Relaxed structures: BaRhB

In BaRhB, one Rh atom in 8 was replaced by Cu, Pd or Ag. All runs used one cell of 24 atoms, in which the atoms and the lattice relaxed.

BaRhB (P4/nmm), relaxed in SOGGA11 (VASP):
{"group": "P4/nmm", "origin": 2, "cell": {"a": 3.938, "c": 10.32}, "sites": [["B", "2c", 0.25, 0.25, 0.9192], ["Ba", "2c", 0.25, 0.25, 0.2627], ["Rh", "2a", 0.25, 0.75, 0]]}

BaRhB (P4/nmm), relaxed in r2SCAN+SOC (our DFT code):
{"group": "P4/nmm", "origin": 2, "cell": {"a": 3.916, "c": 9.818}, "sites": [["B", "2c", 0.25, 0.25, 0.9164], ["Ba", "2c", 0.25, 0.25, 0.279], ["Rh", "2a", 0.25, 0.75, 0]]}

BaRhB (P4/nmm), relaxed in HSE06 (our DFT code):
{"group": "P4/nmm", "origin": 2, "cell": {"a": 3.915, "c": 9.762}, "sites": [["B", "2c", 0.25, 0.25, 0.9197], ["Ba", "2c", 0.25, 0.25, 0.279], ["Rh", "2a", 0.25, 0.75, 0]]}

Cu substituting for Rh in BaRhB (P4/nmm), 1 in 8, relaxed in r2SCAN (our DFT code):
{"group": "I-4m2", "cell": {"a": 7.71, "c": 19.799}, "sites": [["B", "8i", 0, 0.251, 0.544], ["B", "8i", 0, 0.2568, 0.046], ["Ba", "8i", 0, 0.2489, 0.8584], ["Ba", "8i", 0, 0.2502, 0.3588], ["Cu", "2a", 0, 0, 0], ["Rh", "2b", 0, 0, 0.5], ["Rh", "4f", 0, 0.5, 0.5001], ["Rh", "8g", 0.2452, 0.2452, 0]]}

Cu substituting for Rh in BaRhB (P4/nmm), 1 in 8, relaxed in PBEsol (our DFT code):
{"group": "I-4m2", "cell": {"a": 7.641, "c": 19.318}, "sites": [["B", "8i", 0, 0.2512, 0.5458], ["B", "8i", 0, 0.2557, 0.0482], ["Ba", "8i", 0, 0.2488, 0.8579], ["Ba", "8i", 0, 0.2499, 0.3579], ["Cu", "2a", 0, 0, 0], ["Rh", "2b", 0, 0, 0.5], ["Rh", "4f", 0, 0.5, 0.0003], ["Rh", "8g", 0.2453, 0.2453, 0]]}

Cu substituting for Rh in BaRhB (P4/nmm), 1 in 8, relaxed in SOGGA11 (VASP):
{"group": "I-4m2", "cell": {"a": 7.778, "c": 20.873}, "sites": [["B", "8i", 0, 0.2508, 0.5425], ["B", "8i", 0, 0.2617, 0.0448], ["Ba", "8i", 0, 0.2502, 0.8675], ["Ba", "8i", 0, 0.2502, 0.368], ["Cu", "2a", 0, 0, 0], ["Rh", "2b", 0, 0, 0.5], ["Rh", "4f", 0, 0.5, 0.5004], ["Rh", "8g", 0.2458, 0.2458, 0]]}

Cu substituting for Rh in BaRhB (P4/nmm), 1 in 8, relaxed in r2SCAN+SOC (our DFT code):
{"group": "I-4m2", "cell": {"a": 7.709, "c": 19.791}, "sites": [["B", "8i", 0, 0.2511, 0.544], ["B", "8i", 0, 0.2568, 0.0461], ["Ba", "8i", 0, 0.2489, 0.8584], ["Ba", "8i", 0, 0.2502, 0.3587], ["Cu", "2a", 0, 0, 0], ["Rh", "2b", 0, 0, 0.5], ["Rh", "4f", 0, 0.5, 0.5001], ["Rh", "8g", 0.2452, 0.2452, 0]]}

Cu substituting for Rh in BaRhB (P4/nmm), 1 in 8, relaxed in HSE06 (our DFT code):
{"group": "I-4m2", "cell": {"a": 7.708, "c": 19.696}, "sites": [["B", "8i", 0, 0.2509, 0.5426], ["B", "8i", 0, 0.2592, 0.045], ["Ba", "8i", 0, 0.2494, 0.8581], ["Ba", "8i", 0, 0.2506, 0.3587], ["Cu", "2a", 0, 0, 0], ["Rh", "2b", 0, 0, 0.5], ["Rh", "4f", 0, 0.5, 0.5004], ["Rh", "8g", 0.2454, 0.2454, 0]]}

Pd substituting for Rh in BaRhB (P4/nmm), 1 in 8, relaxed in r2SCAN (our DFT code):
{"group": "I-4m2", "cell": {"a": 7.801, "c": 19.699}, "sites": [["B", "8i", 0, 0.249, 0.5433], ["B", "8i", 0, 0.259, 0.0434], ["Ba", "8i", 0, 0.2494, 0.8591], ["Ba", "8i", 0, 0.2504, 0.3595], ["Pd", "2a", 0, 0, 0], ["Rh", "2b", 0, 0, 0.5], ["Rh", "4f", 0, 0.5, 0.5017], ["Rh", "8g", 0.249, 0.249, 0]]}

Pd substituting for Rh in BaRhB (P4/nmm), 1 in 8, relaxed in PBEsol (our DFT code):
{"group": "I-4m2", "cell": {"a": 7.728, "c": 19.233}, "sites": [["B", "8i", 0, 0.2493, 0.5454], ["B", "8i", 0, 0.2582, 0.0456], ["Ba", "8i", 0, 0.2496, 0.8584], ["Ba", "8i", 0, 0.2502, 0.3588], ["Pd", "2a", 0, 0, 0], ["Rh", "2b", 0, 0, 0.5], ["Rh", "4f", 0, 0.5, 0.5014], ["Rh", "8g", 0.2491, 0.2491, 0]]}

Pd substituting for Rh in BaRhB (P4/nmm), 1 in 8, relaxed in SOGGA11 (VASP):
{"group": "I-4m2", "cell": {"a": 7.853, "c": 20.723}, "sites": [["B", "8i", 0, 0.2489, 0.5418], ["B", "8i", 0, 0.2602, 0.042], ["Ba", "8i", 0, 0.2502, 0.8678], ["Ba", "8i", 0, 0.2503, 0.3681], ["Pd", "2a", 0, 0, 0], ["Rh", "2b", 0, 0, 0.5], ["Rh", "4f", 0, 0.5, 0.5014], ["Rh", "8g", 0.2491, 0.2491, 0]]}

Pd substituting for Rh in BaRhB (P4/nmm), 1 in 8, relaxed in r2SCAN+SOC (our DFT code):
{"group": "I-4m2", "cell": {"a": 7.803, "c": 19.684}, "sites": [["B", "8i", 0, 0.249, 0.5434], ["B", "8i", 0, 0.2589, 0.0434], ["Ba", "8i", 0, 0.2495, 0.8591], ["Ba", "8i", 0, 0.2503, 0.3595], ["Pd", "2a", 0, 0, 0], ["Rh", "2b", 0, 0, 0.5], ["Rh", "4f", 0, 0.5, 0.5017], ["Rh", "8g", 0.249, 0.249, 0]]}

Pd substituting for Rh in BaRhB (P4/nmm), 1 in 8, relaxed in HSE06 (our DFT code):
{"group": "I-4m2", "cell": {"a": 7.792, "c": 19.595}, "sites": [["B", "8i", 0, 0.249, 0.5419], ["B", "8i", 0, 0.2594, 0.042], ["Ba", "8i", 0, 0.2497, 0.8587], ["Ba", "8i", 0, 0.2505, 0.3594], ["Pd", "2a", 0, 0, 0], ["Rh", "2b", 0, 0, 0.5], ["Rh", "4f", 0, 0.5, 0.5018], ["Rh", "8g", 0.249, 0.249, 0]]}

Ag substituting for Rh in BaRhB (P4/nmm), 1 in 8, relaxed in r2SCAN (our DFT code):
{"group": "I-4m2", "cell": {"a": 7.782, "c": 19.794}, "sites": [["Ag", "2a", 0, 0, 0], ["B", "8i", 0, 0.2495, 0.5438], ["B", "8i", 0, 0.2679, 0.0471], ["Ba", "8i", 0, 0.2502, 0.8576], ["Ba", "8i", 0, 0.2504, 0.3591], ["Rh", "2b", 0, 0, 0.5], ["Rh", "4f", 0, 0.5, 0.5015], ["Rh", "8g", 0.2484, 0.2484, 0]]}

Ag substituting for Rh in BaRhB (P4/nmm), 1 in 8, relaxed in PBEsol (our DFT code):
{"group": "I-4m2", "cell": {"a": 7.711, "c": 19.309}, "sites": [["Ag", "2a", 0, 0, 0], ["B", "8i", 0, 0.2496, 0.5458], ["B", "8i", 0, 0.2667, 0.049], ["Ba", "8i", 0, 0.2501, 0.3582], ["Ba", "8i", 0, 0.2505, 0.8569], ["Rh", "2b", 0, 0, 0.5], ["Rh", "4f", 0, 0.5, 0.5015], ["Rh", "8g", 0.2484, 0.2484, 0]]}

Ag substituting for Rh in BaRhB (P4/nmm), 1 in 8, relaxed in SOGGA11 (VASP):
{"group": "I-4m2", "cell": {"a": 7.843, "c": 20.88}, "sites": [["Ag", "2a", 0, 0, 0], ["B", "8i", 0, 0.2497, 0.542], ["B", "8i", 0, 0.2703, 0.0458], ["Ba", "8i", 0, 0.2505, 0.3683], ["Ba", "8i", 0, 0.2517, 0.8666], ["Rh", "2b", 0, 0, 0.5], ["Rh", "4f", 0, 0.5, 0.5009], ["Rh", "8g", 0.249, 0.249, 0]]}

Ag substituting for Rh in BaRhB (P4/nmm), 1 in 8, relaxed in r2SCAN+SOC (our DFT code):
{"group": "I-4m2", "cell": {"a": 7.783, "c": 19.782}, "sites": [["Ag", "2a", 0, 0, 0], ["B", "8i", 0, 0.2495, 0.5438], ["B", "8i", 0, 0.2678, 0.0471], ["Ba", "8i", 0, 0.2502, 0.8576], ["Ba", "8i", 0, 0.2503, 0.3591], ["Rh", "2b", 0, 0, 0.5], ["Rh", "4f", 0, 0.5, 0.5015], ["Rh", "8g", 0.2484, 0.2484, 0]]}

Ag substituting for Rh in BaRhB (P4/nmm), 1 in 8, relaxed in HSE06 (our DFT code):
{"group": "I-4m2", "cell": {"a": 7.778, "c": 19.693}, "sites": [["Ag", "2a", 0, 0, 0], ["B", "8i", 0, 0.2496, 0.5421], ["B", "8i", 0, 0.2686, 0.0461], ["Ba", "8i", 0, 0.2505, 0.8572], ["Ba", "8i", 0, 0.2509, 0.3592], ["Rh", "2b", 0, 0, 0.5], ["Rh", "4f", 0, 0.5, 0.5015], ["Rh", "8g", 0.2485, 0.2485, 0]]}
